Monoclinic Mn5Fe from first principles

The starting structure is a calculated one from the Alexandria database (agm003197281).

Method
Our DFT code relaxed the cell in r2SCAN, with our DFT code's soft PAW datasets, plane waves to 500 eV, Gaussian smearing of 0.1 eV. A copy was also relaxed with the hybrid HSE06 (our DFT code) and PBEsol (our DFT code).

Computing times, on virtual CPUs of a shared AMD EPYC server
Method | k-points | One run
r2SCAN (our DFT code) | 14×14×6 | 3 min on 1 CPU
r2SCAN (VASP) | 14×14×6 | not given
PBEsol (our DFT code) | 14×14×6 | 1.9 min on 1 CPU
r2SCAN+rVV10 (our DFT code) | 14×14×6 | 1.8 min on 1 CPU
HSEsol (our DFT code) | 11×11×5 | 3.1 min on 6 CPUs
HSE06 (our DFT code) | 11×11×5 | 72 s on 6 CPUs
One run is the wall time to compute the 6-atom cell from scratch, at fixed geometry with those k-points, plus any analysis of its bands, orbitals and charges, which differs between methods.

The properties listed below are for a state with no moment on Fe or Mn. The formation energy's elemental references include antiferromagnetic fcc Mn. HSE06 tends to make a metal's bands too wide and its moments too large, so a GGA is often nearer to measurement. The density of states is a broadened average over interpolated bands, and can be 20% or more from the value at the Fermi level itself. The k-mesh alone can make changes of about 3% in the density of states, so its trend here is hardly resolved. A review of the runs doubts the formation energy from r2SCAN (our DFT code) and r2SCAN+rVV10 (our DFT code), as a missing or small moment may come from starting with too little spin, or none.

Properties
Property | Method and value
Formation energy (eV/atom) | r2SCAN gives 0.508, PBEsol gives −0.052
Volume per atom (Å³) | r2SCAN gives 10.30, HSE06 gives 10.13, PBEsol gives 10.22
Bulk modulus (GPa) | PBEsol gives 315
Density of states at E_F (states/eV per atom) | r2SCAN gives 1.17, HSE06 gives 0.50, PBEsol gives 1.20
Shear modulus (GPa) | PBEsol gives 156
Debye temperature from elasticity (K) | PBEsol gives 639

It has no band gap in r2SCAN, and the states at the Fermi level are mainly Mn d. It has none in HSEsol or HSE06 either. The force field MEAM disagrees on the shear modulus, giving 36 GPa. The machine-learned potential PET-OMat-S disagrees on the bulk modulus, giving 186 GPa.

Stability
At 0 K, PBEsol finds no imaginary vibration at the zone centre. In r2SCAN it is unstable against its elements.

Structure
The crystal is monoclinic (Cm). Its primitive cell in POSCAR format:
Mn5Fe
1.0
0 -2.4492 0
1.1179 1.2246 4.3446
-5.8118 0 -0.0068
Mn Fe
5 1
Direct
0.0005 0.001 0.9994
0.0567 0.1134 0.6147
0.3296 0.6591 0.6689
0.3862 0.7724 0.2792
0.6663 0.3326 0.3322
0.7218 0.4436 0.9448